Relaxed structures: La9In3O2

One point defect at a time was put into La9In3O2: O vacancy; La vacancy (13-fold site); In interstitial. The perfect cell has 28 atoms. Its lattice was held, and the atoms relaxed.

La9In3O2 (P-3m1), relaxed in r2SCAN:
{"group": "P-3m1", "cell": {"a": 7.229, "c": 8.873}, "sites": [["In", "1a", 0, 0, 0], ["In", "2d", "1/3", "2/3", 0.3333], ["La", "3e", 0, 0.5, 0], ["La", "6i", 0.1694, 0.3388, 0.6689], ["O", "2d", "1/3", "2/3", 0.842]]}

La9In3O2 (P-3m1), relaxed in PBEsol:
{"group": "P-3m1", "cell": {"a": 7.115, "c": 8.702}, "sites": [["In", "1a", 0, 0, 0], ["In", "2d", "1/3", "2/3", 0.3335], ["La", "3e", 0, 0.5, 0], ["La", "6i", 0.1685, 0.337, 0.6684], ["O", "2d", "1/3", "2/3", 0.8392]]}

La9In3O2 (P-3m1), relaxed in r2SCAN+rVV10:
{"group": "P-3m1", "cell": {"a": 7.188, "c": 8.815}, "sites": [["In", "1a", 0, 0, 0], ["In", "2d", "1/3", "2/3", 0.3333], ["La", "3e", 0, 0.5, 0], ["La", "6i", 0.1688, 0.3377, 0.6683], ["O", "2d", "1/3", "2/3", 0.8408]]}

A neutral O vacancy in La9In3O2 (P-3m1), 28-atom cell, relaxed in r2SCAN:
27
Lattice="7.2289 0 0 -3.6144 6.2604 0 0 0 17.7467" pbc="T T T"
In 0 0 0.005
La 3.614 0.039 0.015
La 1.841 3.111 0.015
La 5.388 3.111 0.015
La 0 2.087 2.967
In 3.614 2.087 2.963
La -1.807 5.217 2.967
La 1.807 5.217 2.967
La 1.846 1.066 5.907
La 5.382 1.066 5.907
La 3.614 4.128 5.907
In 0 4.174 5.925
O 3.614 2.087 7.476
In 0 0 8.866
La 3.614 0.001 8.872
La 1.808 3.13 8.872
La 5.421 3.13 8.872
O 0 4.174 10.266
La 0 2.123 11.808
In 3.614 2.087 11.83
La -1.776 5.199 11.808
La 1.776 5.199 11.808
La 1.831 1.057 14.815
La 5.398 1.057 14.815
La 3.614 4.146 14.815
In 0 4.174 14.792
O 3.614 2.087 16.261

A neutral O vacancy in La9In3O2 (P-3m1), 28-atom cell, relaxed in PBEsol:
27
Lattice="7.1152 0 0 -3.5576 6.162 0 0 0 17.4034" pbc="T T T"
In 0 0 0.012
La 3.558 0.027 0.019
La 1.802 3.067 0.019
La 5.313 3.067 0.019
La 0 2.054 2.906
In 3.558 2.054 2.905
La -1.779 5.135 2.906
La 1.779 5.135 2.906
La 1.809 1.045 5.787
La 5.306 1.045 5.787
In 0 4.108 5.8
La 3.558 4.073 5.787
O 3.558 2.054 7.288
In 0 0 8.692
La 3.558 0.002 8.694
La 1.78 3.08 8.694
La 5.335 3.08 8.694
O 0 4.108 10.087
La 0 2.082 11.586
In 3.558 2.054 11.603
La -1.755 5.121 11.586
La 1.755 5.121 11.586
La 1.796 1.037 14.532
La 5.319 1.037 14.532
In 0 4.108 14.512
La 3.558 4.088 14.532
O 3.558 2.054 15.97

A neutral O vacancy in La9In3O2 (P-3m1), 28-atom cell, relaxed in r2SCAN+rVV10:
27
Lattice="7.1883 0 0 -3.5942 6.2253 0 0 0 17.6304" pbc="T T T"
In 0 0 0.006
La 3.594 0.031 0.019
La 1.824 3.097 0.019
La 5.364 3.097 0.019
La 0 2.075 2.945
In 3.594 2.075 2.943
La -1.797 5.188 2.945
La 1.797 5.188 2.945
La 1.83 1.056 5.861
La 5.359 1.056 5.861
La 3.594 4.112 5.861
In 0 4.15 5.883
O 3.594 2.075 7.414
In 0 0 8.807
La 3.594 0.001 8.812
La 1.798 3.112 8.812
La 5.391 3.112 8.812
O 0 4.15 10.208
La 0 2.105 11.738
La -1.771 5.173 11.738
La 1.771 5.173 11.738
In 3.594 2.075 11.754
La 1.815 1.048 14.717
La 5.373 1.048 14.717
La 3.594 4.129 14.717
In 0 4.15 14.699
O 3.594 2.075 16.159

A neutral La vacancy (13-fold site) in La9In3O2 (P-3m1), 28-atom cell, relaxed in r2SCAN:
27
Lattice="7.2289 0 0 -3.6144 6.2604 0 0 0 17.7467" pbc="T T T"
In 7.069 0.092 0.003
La 3.439 0.068 0.203
La 5.275 3.248 0.203
O 0.024 4.16 1.447
In 3.589 2.102 2.933
La -0.03 2.154 2.937
La 1.734 5.21 2.937
La 2.062 0.881 5.701
La 3.882 4.034 5.701
In 0.171 4.075 5.916
La 5.561 0.963 6.125
O 3.554 2.122 7.367
La 1.834 3.115 8.788
La -1.801 3.121 8.854
In -3.544 6.22 8.884
La 0.011 6.259 8.854
O 0.047 4.146 10.232
La -0.002 2.127 11.802
In 3.608 2.09 11.828
La -1.759 5.189 11.799
La 1.772 5.199 11.802
La 1.792 1.076 14.843
In -0.067 4.212 14.81
La 3.579 4.17 14.843
La 5.303 1.112 14.874
O 3.587 2.103 16.444
La 1.697 3.194 17.638

A neutral La vacancy (13-fold site) in La9In3O2 (P-3m1), 28-atom cell, relaxed in PBEsol:
27
Lattice="7.1152 0 0 -3.5576 6.162 0 0 0 17.4034" pbc="T T T"
In 6.964 0.087 0
La 3.415 0.042 0.162
La 5.229 3.184 0.162
O -0.002 4.109 1.465
La -0.034 2.125 2.876
In 3.529 2.07 2.87
La 1.7 5.129 2.876
La 2.017 0.862 5.612
La 3.82 3.984 5.612
In 0.175 4.007 5.802
La 5.45 0.961 5.985
O 3.498 2.089 7.218
La 1.798 3.07 8.636
La 3.563 0.005 8.689
La 5.335 3.074 8.689
In -3.496 6.126 8.703
O 0.028 4.092 10.063
La 0.005 2.082 11.575
In 3.55 2.058 11.602
La -1.743 5.114 11.582
La 1.757 5.117 11.575
La 5.229 1.089 14.545
In -0.059 4.142 14.527
La 1.752 1.053 14.564
La 3.521 4.118 14.564
O 3.541 2.064 16.084
La 1.696 3.129 17.325

A neutral La vacancy (13-fold site) in La9In3O2 (P-3m1), 28-atom cell, relaxed in r2SCAN+rVV10:
27
Lattice="7.1883 0 0 -3.5942 6.2253 0 0 0 17.6304" pbc="T T T"
In 7.028 0.093 0.004
La 3.415 0.065 0.203
La 5.245 3.235 0.203
O 0.019 4.139 1.45
La -0.024 2.133 2.92
In 3.573 2.087 2.918
La 1.735 5.179 2.92
La 2.045 0.864 5.661
La 3.868 4.022 5.661
In 0.175 4.049 5.876
La 5.529 0.958 6.078
O 3.532 2.111 7.308
La 1.823 3.098 8.736
La 3.606 0.001 8.796
La 5.396 3.102 8.796
In -3.524 6.185 8.823
O 0.044 4.125 10.175
La -0.003 2.108 11.732
La -1.756 5.164 11.726
La 1.767 5.174 11.732
In 3.587 2.079 11.751
La 1.776 1.067 14.739
In -0.068 4.19 14.714
La 3.558 4.154 14.739
La 5.277 1.103 14.768
O 3.568 2.09 16.328
La 1.685 3.177 17.519

A neutral In interstitial in La9In3O2 (P-3m1), 28-atom cell, relaxed in r2SCAN:
29
Lattice="7.2289 0 0 -3.6144 6.2604 0 0 0 17.7467" pbc="T T T"
O -0.058 4.27 1.31
In 3.557 2.346 2.677
La -0.058 2.303 2.869
La -1.795 5.365 2.921
La 1.677 5.37 2.921
La 2.107 0.935 5.323
La 4.998 0.936 5.332
In -0.062 4.06 5.843
La 3.552 4.233 5.99
O 3.555 2.139 7.336
In -0.056 1.014 7.388
La -0.083 6.208 8.666
La 5.305 3.041 8.929
La 1.786 3.054 8.924
In 3.541 5.76 9.564
O -0.073 4.15 10.253
La -0.062 1.968 11.741
In 3.546 1.99 11.859
La -1.743 5.088 11.974
La 1.583 5.098 11.967
La 3.566 4.125 14.67
La 1.758 1.115 14.8
La 5.353 1.107 14.799
In -0.059 4.176 14.845
O 3.555 2.174 16.294
La -1.855 3.229 17.642
La 1.741 3.234 17.643
In -0.058 0.111 17.702
La 3.555 0.103 17.695

A neutral In interstitial in La9In3O2 (P-3m1), 28-atom cell, relaxed in PBEsol:
29
Lattice="7.1152 0 0 -3.5576 6.162 0 0 0 17.4034" pbc="T T T"
O -0.055 4.216 1.304
In 3.5 2.323 2.626
La -0.057 2.253 2.798
La -1.776 5.264 2.849
La 1.657 5.272 2.848
La 2.067 0.921 5.212
La 4.924 0.922 5.22
In -0.062 3.981 5.736
La 3.496 4.151 5.867
O 3.494 2.06 7.146
In -0.057 0.994 7.255
La -0.085 6.12 8.531
La 1.763 3.031 8.746
La 5.212 3.013 8.753
In 3.485 5.67 9.412
O -0.079 4.118 10.092
La -0.058 1.97 11.506
In 3.485 1.953 11.622
La -1.744 4.971 11.798
La 1.554 5.02 11.775
La 3.55 4.064 14.344
La 1.718 1.105 14.513
La 5.286 1.07 14.519
In -0.047 4.11 14.573
O 3.5 2.15 15.931
La -1.822 3.178 17.292
La 1.716 3.189 17.292
In -0.053 0.105 17.364
La 3.496 0.112 17.351

A neutral In interstitial in La9In3O2 (P-3m1), 28-atom cell, relaxed in r2SCAN+rVV10:
29
Lattice="7.1883 0 0 -3.5942 6.2253 0 0 0 17.6304" pbc="T T T"
O -0.025 4.259 1.299
In 3.56 2.347 2.657
La -0.031 2.305 2.862
La -1.78 5.33 2.891
La 1.693 5.365 2.896
La 2.094 0.923 5.26
La 4.974 0.927 5.31
In -0.063 4.028 5.824
La 3.529 4.208 5.953
In -0.026 1.016 7.339
O 3.539 2.112 7.284
La -0.177 6.169 8.615
La 5.238 2.999 8.89
La 1.748 3.07 8.867
In 3.456 5.745 9.51
O -0.144 4.14 10.212
La -0.073 1.954 11.702
In 3.484 1.937 11.77
La 1.489 5.058 11.886
La -1.883 4.96 11.963
La 3.71 4.092 14.466
La 5.36 1.05 14.709
La 1.796 1.1 14.714
In -0.013 4.137 14.751
O 3.552 2.221 16.152
La -1.811 3.22 17.51
La 1.773 3.263 17.514
In -0.019 0.134 17.592
La 3.552 0.132 17.582
